Relaxed structures: In2GaAl4P7

In In2GaAl4P7, one Al atom in 8 (site 4 of 4) was replaced by Si, Zn or Ge. All runs used one cell of 28 atoms, in which the atoms and the lattice relaxed.

In2GaAl4P7 (Cm), relaxed in r2SCAN:
{"group": "Cm", "cell": {"a": 17.21, "b": 3.952, "c": 9.694, "beta": 111.88}, "sites": [["Al", "2a", 0.0683, 0.5, 0.7067], ["Al", "2a", 0.1455, 0, 0.4375], ["Al", "2a", 0.2818, 0, 0.8488], ["Al", "2a", 0.4331, 0, 0.2942], ["Ga", "2a", 0.3562, 0.5, 0.5704], ["In", "2a", 0.2186, 0.5, 0.1438], ["In", "2a", 0.4956, 0.5, 0.0001], ["P", "2a", 0.0041, 0, 0.2685], ["P", "2a", 0.0715, 0.5, 0.9511], ["P", "2a", 0.1396, 0, 0.6788], ["P", "2a", 0.2143, 0.5, 0.4033], ["P", "2a", 0.2985, 0, 0.1032], ["P", "2a", 0.3472, 0.5, 0.8083], ["P", "2a", 0.4259, 0, 0.5352]]}

In2GaAl4P7 (Cm), relaxed in r2SCAN+rVV10:
{"group": "Cm", "cell": {"a": 17.167, "b": 3.943, "c": 9.671, "beta": 111.87}, "sites": [["Al", "2a", 0.0682, 0.5, 0.7066], ["Al", "2a", 0.1456, 0, 0.4375], ["Al", "2a", 0.2817, 0, 0.8488], ["Al", "2a", 0.4331, 0, 0.2942], ["Ga", "2a", 0.3562, 0.5, 0.5704], ["In", "2a", 0.2185, 0.5, 0.1437], ["In", "2a", 0.4955, 0.5, 0.0002], ["P", "2a", 0.0042, 0, 0.2686], ["P", "2a", 0.0715, 0.5, 0.9512], ["P", "2a", 0.1395, 0, 0.6788], ["P", "2a", 0.2144, 0.5, 0.4033], ["P", "2a", 0.2986, 0, 0.1032], ["P", "2a", 0.3472, 0.5, 0.8082], ["P", "2a", 0.4258, 0, 0.5352]]}

In2GaAl4P7 (Cm), relaxed in HSE06:
{"group": "Cm", "cell": {"a": 17.214, "b": 3.95, "c": 9.691, "beta": 111.91}, "sites": [["Al", "2a", 0.0684, 0.5, 0.7067], ["Al", "2a", 0.1453, 0, 0.4374], ["Al", "2a", 0.2818, 0, 0.8492], ["Al", "2a", 0.4331, 0, 0.294], ["Ga", "2a", 0.3562, 0.5, 0.5705], ["In", "2a", 0.2185, 0.5, 0.1436], ["In", "2a", 0.4957, 0.5, 0], ["P", "2a", 0.004, 0, 0.268], ["P", "2a", 0.0715, 0.5, 0.9512], ["P", "2a", 0.1397, 0, 0.6789], ["P", "2a", 0.2141, 0.5, 0.4029], ["P", "2a", 0.2983, 0, 0.1035], ["P", "2a", 0.3473, 0.5, 0.8089], ["P", "2a", 0.4261, 0, 0.5352]]}

Si substituting for Al (site 4 of 4) in In2GaAl4P7 (Cm), 1 in 8, relaxed in r2SCAN:
28
Lattice="-0.0019 -7.9568 0.0006 8.5305 -1.9871 0.0086 -3.5842 -3.98 8.9198" pbc="T T T"
P 7.162 -7.954 0.439
P 7.186 -3.981 0.465
Si 3.124 -5.97 1.386
Al 3.199 -1.987 1.355
P 1.977 -7.931 1.7
P 1.984 -4.002 1.705
Al 6.289 -7.959 2.603
Al 6.296 -3.975 2.628
P 4.933 -5.967 2.814
P 5.012 -9.945 2.868
Ga 0.896 -7.943 3.829
Ga 0.913 -3.991 3.832
P -0.387 -9.957 4.144
P -0.407 -5.956 4.122
Al 4.012 -9.945 5.014
Al 3.978 -5.967 5.017
P 2.718 -7.965 5.336
P 2.725 -3.968 5.335
Al -1.403 -9.945 6.313
Al -1.39 -5.97 6.282
P 5.845 -9.942 6.515
P 5.842 -5.967 6.49
In 1.722 -11.937 7.671
In 1.743 -7.956 7.687
P 0.227 -5.971 7.998
P 0.201 -9.943 8.108
In -3.488 -11.931 8.899
In -3.479 -7.968 8.911

Si substituting for Al (site 4 of 4) in In2GaAl4P7 (Cm), 1 in 8, relaxed in PBEsol:
28
Lattice="-0.0021 -7.9427 -0.0003 8.4989 -1.9834 0.0118 -3.5673 -3.9721 8.888" pbc="T T T"
P 7.137 -7.939 0.436
P 7.17 -3.974 0.465
Si 3.117 -5.958 1.381
Al 3.19 -1.983 1.354
P 1.969 -7.913 1.695
P 1.977 -3.999 1.701
Al 6.266 -7.943 2.6
Al 6.276 -3.97 2.627
P 4.918 -5.955 2.806
P 5 -9.928 2.86
Ga 0.888 -7.927 3.815
Ga 0.908 -3.986 3.82
P -0.375 -9.939 4.126
P -0.401 -5.944 4.107
Al 3.989 -9.927 4.996
Al 3.957 -5.957 5.001
P 2.701 -7.951 5.32
P 2.711 -3.96 5.323
Al -1.395 -9.926 6.286
Al -1.386 -5.959 6.259
P 5.822 -9.925 6.491
P 5.822 -5.955 6.467
In 1.714 -11.915 7.649
In 1.742 -7.94 7.668
P 0.23 -5.962 7.97
P 0.206 -9.922 8.076
In -3.468 -11.906 8.862
In -3.458 -7.956 8.876

Si substituting for Al (site 4 of 4) in In2GaAl4P7 (Cm), 1 in 8, relaxed in r2SCAN+rVV10:
28
Lattice="0.0002 -7.9383 -0.0014 8.5061 -1.9848 0.0084 -3.5723 -3.9676 8.8983" pbc="T T T"
P 7.142 -7.937 0.436
P 7.17 -3.973 0.463
Si 3.119 -5.955 1.382
Al 3.192 -1.983 1.351
P 1.973 -7.913 1.695
P 1.979 -3.994 1.701
Al 6.273 -7.941 2.597
Al 6.28 -3.967 2.622
P 4.922 -5.953 2.807
P 5.001 -9.924 2.86
Ga 0.893 -7.923 3.817
Ga 0.91 -3.981 3.822
P -0.379 -9.933 4.132
P -0.402 -5.941 4.111
Al 3.999 -9.921 5
Al 3.965 -5.954 5.005
P 2.708 -7.948 5.322
P 2.717 -3.959 5.323
Al -1.395 -9.919 6.295
Al -1.385 -5.955 6.265
P 5.829 -9.92 6.497
P 5.826 -5.954 6.472
In 1.72 -11.907 7.651
In 1.741 -7.934 7.669
P 0.227 -5.956 7.978
P 0.203 -9.917 8.087
In -3.472 -11.897 8.873
In -3.465 -7.946 8.887

Si substituting for Al (site 4 of 4) in In2GaAl4P7 (Cm), 1 in 8, relaxed in HSE06:
28
Lattice="0.0021 -7.9217 0.0042 8.5484 -1.9827 -0.0025 -3.6018 -3.9647 8.9358" pbc="T T T"
P 7.168 -7.923 0.437
P 7.207 -3.963 0.457
Al 3.211 -1.982 1.345
Si 3.157 -5.943 1.369
P 1.98 -7.885 1.699
P 1.979 -4.001 1.701
Al 6.297 -7.93 2.603
Al 6.311 -3.958 2.62
P 4.94 -5.942 2.817
P 5.014 -9.908 2.873
Ga 0.897 -7.908 3.835
Ga 0.909 -3.979 3.839
P -0.423 -5.934 4.137
P -0.393 -9.914 4.155
Al 4.021 -9.905 5.021
Al 3.989 -5.945 5.022
P 2.72 -7.934 5.345
P 2.725 -3.955 5.346
Al -1.405 -9.903 6.324
Al -1.402 -5.947 6.295
P 5.849 -9.908 6.525
P 5.847 -5.947 6.498
In 1.72 -11.893 7.68
In 1.747 -7.92 7.694
P 0.219 -5.952 8.008
P 0.205 -9.901 8.112
In -3.502 -11.87 8.915
In -3.503 -7.94 8.925

Zn substituting for Al (site 4 of 4) in In2GaAl4P7 (Cm), 1 in 8, relaxed in r2SCAN:
28
Lattice="0.0003 -7.8345 0.0017 8.6521 -1.959 0.0057 -3.6373 -3.9191 9.0012" pbc="T T T"
In 0.101 -7.841 0.02
In 0.103 -3.91 0.014
P 7.22 -7.834 0.445
P 7.203 -3.919 0.44
Zn 3.255 -5.878 1.38
Al 3.216 -1.959 1.379
P 1.942 -7.828 1.73
P 1.942 -3.926 1.727
Al 6.405 -7.819 2.664
Al 6.397 -3.935 2.66
P 5.069 -9.792 2.895
P 5.073 -5.879 2.902
Ga 0.934 -7.844 3.855
Ga 0.928 -3.91 3.851
P -0.412 -9.791 4.185
P -0.398 -5.881 4.185
Al 4.092 -9.795 5.064
Al 4.107 -5.876 5.052
P 2.775 -7.832 5.361
P 2.772 -3.922 5.358
Al -1.41 -5.875 6.349
Al -1.398 -9.796 6.356
P 5.912 -9.795 6.595
P 5.91 -5.876 6.604
In 1.764 -11.733 7.695
In 1.755 -7.855 7.689
P 0.197 -9.796 8.085
P 0.215 -5.875 8.079

Zn substituting for Al (site 4 of 4) in In2GaAl4P7 (Cm), 1 in 8, relaxed in PBEsol:
28
Lattice="0.0003 -7.8074 0.0023 8.631 -1.9522 0.0052 -3.6291 -3.9062 8.9691" pbc="T T T"
In 0.103 -7.816 0.021
In 0.105 -3.895 0.015
P 7.205 -7.807 0.439
P 7.187 -3.905 0.435
Zn 3.247 -5.857 1.377
Al 3.206 -1.953 1.374
P 1.942 -7.791 1.722
P 1.941 -3.923 1.718
Al 6.392 -7.791 2.656
Al 6.383 -3.923 2.655
P 5.058 -9.759 2.883
P 5.054 -5.86 2.883
Ga 0.93 -7.817 3.839
Ga 0.923 -3.897 3.834
P -0.406 -9.757 4.17
P -0.392 -5.861 4.169
Al 4.077 -9.761 5.046
Al 4.093 -5.856 5.033
P 2.762 -7.805 5.344
P 2.758 -3.909 5.34
Al -1.392 -9.763 6.336
Al -1.408 -5.855 6.325
P 5.895 -9.763 6.574
P 5.893 -5.855 6.582
In 1.758 -11.691 7.668
In 1.749 -7.83 7.661
P 0.216 -5.855 8.05
P 0.196 -9.763 8.07

Zn substituting for Al (site 4 of 4) in In2GaAl4P7 (Cm), 1 in 8, relaxed in r2SCAN+rVV10:
28
Lattice="0.001 -7.8123 0.0021 8.6302 -1.9542 0.0051 -3.6283 -3.908 8.9808" pbc="T T T"
In 0.103 -7.819 0.019
In 0.106 -3.899 0.013
P 7.203 -7.812 0.444
P 7.186 -3.909 0.439
Zn 3.248 -5.861 1.377
Al 3.209 -1.954 1.375
P 1.938 -7.805 1.727
P 1.938 -3.917 1.724
Al 6.391 -7.797 2.657
Al 6.382 -3.925 2.654
P 5.057 -9.765 2.888
P 5.059 -5.864 2.894
Ga 0.932 -7.822 3.846
Ga 0.925 -3.9 3.842
P -0.409 -9.763 4.175
P -0.395 -5.864 4.175
Al 4.094 -5.86 5.04
Al 4.08 -9.768 5.052
P 2.766 -7.81 5.35
P 2.762 -3.911 5.347
Al -1.394 -9.769 6.341
Al -1.406 -5.858 6.334
P 5.896 -9.769 6.579
P 5.894 -5.861 6.588
In 1.761 -11.699 7.678
In 1.751 -7.834 7.671
P 0.194 -9.769 8.071
P 0.213 -5.859 8.061

Zn substituting for Al (site 4 of 4) in In2GaAl4P7 (Cm), 1 in 8, relaxed in HSE06:
28
Lattice="0.0047 -7.8768 0.0007 8.6242 -1.9745 0.0081 -3.62 -3.937 8.9945" pbc="T T T"
In 0.097 -7.884 0.022
In 0.091 -3.929 0.015
P 7.206 -7.883 0.444
P 7.183 -3.944 0.438
Zn 3.24 -5.908 1.378
Al 3.194 -1.972 1.375
P 1.941 -7.882 1.723
P 1.935 -3.939 1.718
Al 6.387 -7.868 2.661
Al 6.373 -3.955 2.656
P 5.055 -9.849 2.891
P 5.071 -5.916 2.909
Ga 0.927 -3.93 3.848
Ga 0.936 -7.886 3.853
P -0.406 -9.843 4.178
P -0.392 -5.913 4.182
Al 4.088 -9.849 5.063
Al 4.102 -5.909 5.057
P 2.78 -7.875 5.364
P 2.774 -3.945 5.36
Al -1.388 -9.845 6.349
Al -1.399 -5.904 6.348
P 5.904 -9.85 6.599
P 5.903 -5.911 6.61
In 1.761 -11.8 7.693
In 1.744 -7.893 7.687
P 0.22 -9.852 8.06
P 0.229 -5.906 8.072

Ge substituting for Al (site 4 of 4) in In2GaAl4P7 (Cm), 1 in 8, relaxed in r2SCAN:
28
Lattice="0.0043 -7.9598 0.0058 8.5723 -1.9945 0.0185 -3.589 -3.9846 8.9917" pbc="T T T"
P 7.193 -7.962 0.457
P 7.169 -3.986 0.458
Ge 3.15 -5.974 1.405
Al 3.232 -1.992 1.359
P 1.93 -8.031 1.736
P 1.928 -3.915 1.727
Al 6.359 -7.971 2.65
Al 6.351 -3.979 2.655
P 5.046 -9.953 2.905
P 5.043 -5.978 2.918
Ga 0.923 -7.971 3.881
Ga 0.923 -3.975 3.877
P -0.394 -9.957 4.196
P -0.382 -5.971 4.17
Al 4.061 -9.953 5.069
Al 4.044 -5.977 5.082
P 2.76 -7.971 5.379
P 2.762 -3.98 5.372
Al -1.383 -5.971 6.337
Al -1.403 -9.956 6.36
P 5.884 -9.952 6.59
P 5.876 -5.984 6.586
In 1.763 -11.949 7.721
In 1.747 -7.961 7.718
P 0.235 -9.959 8.088
P 0.239 -5.971 8.06
In -3.51 -11.954 8.989
In -3.513 -7.953 8.979

Ge substituting for Al (site 4 of 4) in In2GaAl4P7 (Cm), 1 in 8, relaxed in PBEsol:
28
Lattice="0.0063 -7.9434 0.0142 8.5447 -1.9927 0.022 -3.5747 -3.9849 8.9494" pbc="T T T"
P 7.18 -7.947 0.459
P 7.155 -3.98 0.46
Ge 3.132 -5.965 1.412
Al 3.234 -1.99 1.353
P 1.928 -8.016 1.731
P 1.928 -3.912 1.721
Al 6.34 -7.958 2.646
Al 6.331 -3.976 2.654
P 5.04 -9.937 2.903
P 5.022 -5.97 2.9
Ga 0.915 -7.958 3.87
Ga 0.919 -3.973 3.863
P -0.374 -5.961 4.15
P -0.382 -9.943 4.188
Al 4.043 -9.938 5.055
Al 4.02 -5.971 5.061
P 2.745 -7.962 5.363
P 2.748 -3.976 5.352
Al -1.397 -9.942 6.343
Al -1.378 -5.965 6.306
P 5.868 -9.94 6.566
P 5.858 -5.981 6.554
In 1.762 -11.931 7.7
In 1.745 -7.955 7.695
P 0.247 -5.967 8.019
P 0.241 -9.949 8.071
In -3.492 -7.944 8.938
In -3.498 -3.994 8.934

Ge substituting for Al (site 4 of 4) in In2GaAl4P7 (Cm), 1 in 8, relaxed in r2SCAN+rVV10:
28
Lattice="0.0044 -7.9403 0.0085 8.548 -1.9899 0.02 -3.5778 -3.9779 8.9585" pbc="T T T"
P 7.178 -7.942 0.457
P 7.152 -3.977 0.459
Ge 3.133 -5.96 1.409
Al 3.23 -1.988 1.353
P 1.927 -8.014 1.73
P 1.927 -3.905 1.722
Al 6.341 -7.952 2.642
Al 6.333 -3.971 2.65
P 5.036 -9.93 2.898
P 5.024 -5.964 2.902
Ga 0.918 -7.953 3.869
Ga 0.92 -3.966 3.864
P -0.389 -9.934 4.187
P -0.378 -5.956 4.152
Al 4.047 -9.93 5.053
Al 4.025 -5.965 5.064
P 2.748 -7.954 5.363
P 2.752 -3.971 5.354
Al -1.399 -9.933 6.345
Al -1.378 -5.958 6.312
P 5.869 -9.929 6.566
P 5.859 -5.972 6.558
In 1.76 -11.921 7.699
In 1.743 -7.947 7.696
P 0.242 -5.959 8.028
P 0.232 -9.939 8.073
In -3.497 -7.936 8.945
In -3.501 -3.988 8.945

Ge substituting for Al (site 4 of 4) in In2GaAl4P7 (Cm), 1 in 8, relaxed in HSE06:
28
Lattice="0.0021 -7.9432 -0.0017 8.5979 -1.9881 0.0079 -3.6102 -3.9689 8.98" pbc="T T T"
P 7.212 -7.944 0.44
P 7.185 -3.974 0.443
Al 3.236 -1.985 1.349
Ge 3.16 -5.958 1.387
P 1.925 -8.013 1.716
P 1.923 -3.902 1.714
Al 6.372 -7.95 2.633
Al 6.366 -3.967 2.641
P 5.052 -9.929 2.886
P 5.058 -5.962 2.902
Ga 0.925 -7.953 3.869
Ga 0.92 -3.959 3.867
P -0.408 -9.928 4.185
P -0.392 -5.955 4.162
Al 4.07 -9.928 5.051
Al 4.058 -5.96 5.064
P 2.766 -7.948 5.367
P 2.766 -3.968 5.363
Al -1.415 -9.928 6.348
Al -1.396 -5.953 6.326
P 5.892 -9.923 6.574
P 5.888 -5.963 6.573
In 1.759 -11.92 7.7
In 1.74 -7.938 7.698
P 0.235 -5.952 8.041
P 0.235 -9.935 8.06
In -3.541 -7.926 8.967
In -3.541 -3.98 8.97
